Relaxed structures: CoPt

In CoPt, one Co atom in 16 was replaced by Zr, Hf or Ta. All runs used one cell of 32 atoms, in which the atoms and the lattice relaxed.

Zr substituting for Co in CoPt (P4/mmm), 1 in 16, spin-polarized, relaxed in PBEsol:
{"group": "I4/mmm", "cell": {"a": 7.56, "c": 14.828}, "sites": [["Co", "2b", 0, 0, 0.5], ["Co", "4c", 0, 0.5, 0], ["Co", "4d", 0, 0.5, 0.25], ["Co", "4e", 0, 0, 0.2495], ["Co", "8f", 0.25, 0.25, 0.25], ["Co", "8h", 0.2408, 0.2408, 0.5], ["Pt", "16n", 0, 0.2492, 0.374], ["Pt", "16n", 0, 0.2547, 0.1276], ["Zr", "2a", 0, 0, 0]]}

Zr substituting for Co in CoPt (P4/mmm), 1 in 16, spin-polarized, relaxed in r2SCAN:
{"group": "I4/mmm", "cell": {"a": 7.611, "c": 15.09}, "sites": [["Co", "2b", 0, 0, 0.5], ["Co", "4c", 0, 0.5, 0], ["Co", "4d", 0, 0.5, 0.25], ["Co", "4e", 0, 0, 0.2484], ["Co", "8f", 0.25, 0.25, 0.25], ["Co", "8h", 0.239, 0.239, 0.5], ["Pt", "16n", 0, 0.2492, 0.3738], ["Pt", "16n", 0, 0.2543, 0.1271], ["Zr", "2a", 0, 0, 0]]}

Hf substituting for Co in CoPt (P4/mmm), 1 in 16, spin-polarized, relaxed in PBEsol:
{"group": "I4/mmm", "cell": {"a": 7.56, "c": 14.808}, "sites": [["Co", "2b", 0, 0, 0.5], ["Co", "4c", 0, 0.5, 0], ["Co", "4d", 0, 0.5, 0.25], ["Co", "4e", 0, 0, 0.2495], ["Co", "8f", 0.25, 0.25, 0.25], ["Co", "8h", 0.2411, 0.2411, 0.5], ["Hf", "2a", 0, 0, 0], ["Pt", "16n", 0, 0.2493, 0.374], ["Pt", "16n", 0, 0.2544, 0.1272]]}

Hf substituting for Co in CoPt (P4/mmm), 1 in 16, spin-polarized, relaxed in r2SCAN:
{"group": "I4/mmm", "cell": {"a": 7.619, "c": 15.049}, "sites": [["Co", "2b", 0, 0, 0.5], ["Co", "4c", 0, 0.5, 0], ["Co", "4d", 0, 0.5, 0.25], ["Co", "4e", 0, 0, 0.2482], ["Co", "8f", 0.25, 0.25, 0.25], ["Co", "8h", 0.2408, 0.2408, 0.5], ["Hf", "2a", 0, 0, 0], ["Pt", "16n", 0, 0.249, 0.3741], ["Pt", "16n", 0, 0.2541, 0.1266]]}

Ta substituting for Co in CoPt (P4/mmm), 1 in 16, spin-polarized, relaxed in PBEsol:
{"group": "I4/mmm", "cell": {"a": 7.544, "c": 14.777}, "sites": [["Co", "2b", 0, 0, 0.5], ["Co", "4c", 0, 0.5, 0], ["Co", "4d", 0, 0.5, 0.25], ["Co", "4e", 0, 0, 0.2503], ["Co", "8f", 0.25, 0.25, 0.25], ["Co", "8h", 0.2454, 0.2454, 0.5], ["Pt", "16n", 0, 0.2495, 0.3743], ["Pt", "16n", 0, 0.253, 0.1259], ["Ta", "2a", 0, 0, 0]]}

Ta substituting for Co in CoPt (P4/mmm), 1 in 16, spin-polarized, relaxed in r2SCAN:
{"group": "I4/mmm", "cell": {"a": 7.597, "c": 15.027}, "sites": [["Co", "2b", 0, 0, 0.5], ["Co", "4c", 0, 0.5, 0], ["Co", "4d", 0, 0.5, 0.25], ["Co", "4e", 0, 0, 0.2507], ["Co", "8f", 0.25, 0.25, 0.25], ["Co", "8h", 0.2452, 0.2452, 0.5], ["Pt", "16n", 0, 0.2502, 0.3746], ["Pt", "16n", 0, 0.2521, 0.1255], ["Ta", "2a", 0, 0, 0]]}
